Relaxed structures: PdTe2

In strained PdTe2, one Te atom in 18 was replaced by Cl or Br. All runs used one cell of 27 atoms, in which the atoms and the lattice normal to the strained plane relaxed.

PdTe2 (P-3m1), under +0.8% of biaxial strain in the (0001) plane, relaxed in PBEsol (VASP):
{"group": "P-3m1", "cell": {"a": 4.072, "c": 5.006}, "sites": [["Pd", "1a", 0, 0, 0], ["Te", "2d", "1/3", "2/3", 0.7327]]}

Cl substituting for Te in PdTe2 (P-3m1), under +0.8% of biaxial strain in the (0001) plane, 1 in 18, relaxed in PBEsol (VASP) (doubtful):
{"group": "R3m", "cell": {"a": 12.217, "c": 15.018}, "sites": [["Cl", "3a", 0, 0, 0.31], ["Pd", "9b", 0.1107, 0.2213, 0.2228], ["Pd", "9b", 0.1107, 0.2214, 0.8882], ["Pd", "9b", 0.111, 0.2221, 0.5554], ["Te", "3a", 0, 0, 0.644], ["Te", "3a", 0, 0, 0.9781], ["Te", "9b", 0.2196, 0.4391, 0.1361], ["Te", "9b", 0.2218, 0.4435, 0.4659], ["Te", "9b", 0.222, 0.4439, 0.7999], ["Te", "18c", 0.0016, 0.3344, 0.9772]]}

Br substituting for Te in PdTe2 (P-3m1), under +0.8% of biaxial strain in the (0001) plane, 1 in 18, relaxed in PBEsol (VASP) (doubtful):
{"group": "R3m", "cell": {"a": 12.217, "c": 15.058}, "sites": [["Br", "3a", 0, 0, 0.3153], ["Pd", "9b", 0.1107, 0.2213, 0.888], ["Pd", "9b", 0.1109, 0.5555, 0.889], ["Pd", "9b", 0.111, 0.222, 0.5553], ["Te", "3a", 0, 0, 0.6442], ["Te", "3a", 0, 0, 0.9779], ["Te", "9b", 0.2199, 0.4398, 0.1359], ["Te", "9b", 0.2218, 0.4436, 0.4658], ["Te", "9b", 0.2219, 0.4437, 0.7995], ["Te", "18c", 0.001, 0.3338, 0.977]]}
